Relaxed structures: ZrSnS2Se2

Sheets with different numbers of (001) layers were taken from layered ZrSnS2Se2, stacked as in the bulk. Indices refer to the conventional cell of the ordered crystal (Pmn21). Each sheet stands free in vacuum, and its atoms and in-plane lattice relaxed.

A sheet of ZrSnS2Se2 (Pmn21), 1 layer, relaxed in rVV10:
6
Lattice="3.768 0 0 0 6.7521 0 0 0 16.2562" pbc="T T F"
S 0 1.551 6.557
Se 1.884 4.933 6.565
Zr 1.884 0.617 7.899
Sn 0 4.159 8.366
S 0 6.386 9.551
Se 1.884 2.77 9.737

A sheet of ZrSnS2Se2 (Pmn21), 2 layers, relaxed in rVV10:
12
Lattice="3.7732 0 0 0 6.7504 0 0 0 22.2133" pbc="T T F"
Se 1.887 5.074 6.451
S 0 1.479 6.629
Sn 0 3.703 7.837
Zr 1.887 0.492 8.267
Se 1.887 2.915 9.639
S 0 6.302 9.609
Se 0 1.871 12.533
S 1.887 5.218 12.608
Zr 0 6.214 13.926
Sn 1.887 2.717 14.32
S 1.887 0.471 15.53
Se 0 4.046 15.745

A sheet of ZrSnS2Se2 (Pmn21), 3 layers, relaxed in rVV10:
18
Lattice="3.7767 0 0 0 6.7578 0 0 0 28.1704" pbc="T T F"
Se 1.888 5.053 6.429
S 0 1.448 6.604
Sn 0 3.673 7.806
Zr 1.888 0.463 8.246
Se 1.888 2.892 9.609
S 0 6.283 9.586
Se 0 1.826 12.497
S 1.888 5.174 12.576
Zr 0 6.175 13.892
Sn 1.888 2.679 14.278
S 1.888 0.426 15.49
Se 0 4.006 15.709
Se 1.888 5.029 18.523
S 0 1.664 18.568
Zr 1.888 0.691 19.894
Sn 0 4.201 20.316
S 0 6.446 21.51
Se 1.888 2.851 21.721
